Relaxed structures: PtBi2

One point defect at a time was put into PtBi2: Bi vacancy (site 1 of 3); Bi vacancy (site 2 of 3); Bi vacancy (site 3 of 3). The perfect cell has 27 atoms. Its lattice was held, and the atoms relaxed.

PtBi2 (P31m), relaxed in r2SCAN:
{"group": "P31m", "cell": {"a": 6.624, "c": 6.345}, "sites": [["Bi", "1a", 0, 0, 0.6682], ["Bi", "2b", "1/3", "2/3", 0.7891], ["Bi", "3c", 0, 0.3884, 0.2651], ["Pt", "3c", 0, 0.7349, 0.0001]]}

A neutral Bi vacancy (site 1 of 3) in PtBi2 (P31m), 27-atom cell, relaxed in r2SCAN:
{"group": "R3m", "cell": {"a": 11.473, "c": 19.035}, "sites": [["Bi", "3a", 0, 0, 0.2234], ["Bi", "3a", 0, 0, 0.5538], ["Bi", "9b", 0.2026, 0.4053, 0.0863], ["Bi", "9b", 0.2033, 0.4066, 0.7541], ["Bi", "9b", 0.2043, 0.4087, 0.4218], ["Bi", "18c", 0.0003, 0.3269, 0.9324], ["Pt", "9b", 0.0816, 0.1632, 0.9999], ["Pt", "9b", 0.0875, 0.175, 0.6657], ["Pt", "9b", 0.0899, 0.1797, 0.3334]]}

A neutral Bi vacancy (site 1 of 3) in PtBi2 (P31m), 27-atom cell, relaxed in PBE:
{"group": "R3m", "cell": {"a": 11.556, "c": 18.981}, "sites": [["Bi", "3a", 0, 0, 0.2197], ["Bi", "3a", 0, 0, 0.5506], ["Bi", "9b", 0.2014, 0.4029, 0.088], ["Bi", "9b", 0.2023, 0.4046, 0.7549], ["Bi", "9b", 0.2024, 0.4048, 0.4227], ["Bi", "18c", 0.0001, 0.3278, 0.932], ["Pt", "9b", 0.081, 0.1619, 0.9992], ["Pt", "9b", 0.086, 0.172, 0.6661], ["Pt", "9b", 0.0878, 0.1756, 0.3334]]}

A neutral Bi vacancy (site 2 of 3) in PtBi2 (P31m), 27-atom cell, relaxed in r2SCAN:
{"group": "R3", "cell": {"a": 11.473, "c": 19.035}, "sites": [["Bi", "3a", 0, 0, 0.592], ["Bi", "3a", 0, 0, 0.9346], ["Bi", "9b", 0.0108, 0.337, 0.2257], ["Bi", "9b", 0.0208, 0.6714, 0.9282], ["Bi", "9b", 0.199, 0.7377, 0.7541], ["Bi", "9b", 0.2014, 0.1273, 0.4225], ["Bi", "9b", 0.2043, 0.1157, 0.751], ["Pt", "9b", 0.0832, 0.2482, 0.0013], ["Pt", "9b", 0.0848, 0.2393, 0.3372], ["Pt", "9b", 0.0868, 0.5271, 0.3309]]}

A neutral Bi vacancy (site 2 of 3) in PtBi2 (P31m), 27-atom cell, relaxed in PBE:
{"group": "R3", "cell": {"a": 11.556, "c": 18.981}, "sites": [["Bi", "3a", 0, 0, 0.5923], ["Bi", "3a", 0, 0, 0.9334], ["Bi", "9b", 0.0097, 0.3346, 0.222], ["Bi", "9b", 0.0163, 0.6687, 0.9287], ["Bi", "9b", 0.1997, 0.7367, 0.755], ["Bi", "9b", 0.1999, 0.1289, 0.4224], ["Bi", "9b", 0.2008, 0.12, 0.7539], ["Pt", "9b", 0.0833, 0.2489, 0.0004], ["Pt", "9b", 0.0851, 0.2457, 0.338], ["Pt", "9b", 0.0855, 0.5201, 0.3309]]}

A neutral Bi vacancy (site 3 of 3) in PtBi2 (P31m), 27-atom cell, relaxed in r2SCAN:
26
Lattice="6.624 0 6.3449 -3.312 5.7365 6.3449 -3.312 -5.7365 6.3449" pbc="T T T"
Bi -0.046 0 2.116
Bi -2.006 -3.516 4.635
Bi -2.006 3.516 4.635
Pt -0.898 -1.522 6.335
Pt -0.898 1.522 6.335
Pt 1.68 0 6.5
Bi 3.386 -1.844 7.6
Bi 3.386 1.844 7.6
Bi -0.014 -3.811 7.659
Bi -3.335 -1.858 7.668
Bi -3.335 1.858 7.668
Bi -0.014 3.811 7.659
Bi -0.134 0 8.502
Bi 1.291 -2.308 11.036
Bi -2.551 0 11.038
Bi 3.999 0 10.984
Bi 1.291 2.308 11.036
Bi -1.947 -3.644 11.064
Bi -1.947 3.644 11.064
Pt 2.537 -4.194 12.688
Pt -0.881 -1.554 12.681
Pt -4.893 0 12.702
Pt 1.706 0 12.665
Pt -0.881 1.554 12.681
Pt 2.537 4.194 12.688
Bi -0.059 0 14.785

A neutral Bi vacancy (site 3 of 3) in PtBi2 (P31m), 27-atom cell, relaxed in PBE:
26
Lattice="6.672 0 6.3269 -3.336 5.7782 6.3269 -3.336 -5.7782 6.3269" pbc="T T T"
Bi -0.045 0 2.162
Bi -2.006 -3.52 4.601
Bi -2.006 3.52 4.601
Pt -0.895 -1.503 6.315
Pt -0.895 1.503 6.315
Pt 1.676 0 6.473
Bi -0.017 -3.826 7.644
Bi -3.363 -1.869 7.65
Bi 3.413 -1.854 7.583
Bi -3.363 1.869 7.65
Bi 3.413 1.854 7.583
Bi -0.017 3.826 7.644
Bi -0.128 0 8.533
Bi 4.002 0 10.924
Bi -1.957 -3.64 11.01
Bi 1.306 -2.345 10.981
Bi -2.596 0 10.985
Bi 1.306 2.345 10.981
Bi -1.957 3.64 11.01
Pt 2.562 -4.252 12.647
Pt 1.685 0 12.618
Pt 2.562 4.252 12.647
Pt -0.875 -1.54 12.653
Pt -4.943 0 12.669
Pt -0.875 1.54 12.653
Bi -0.048 0 14.802
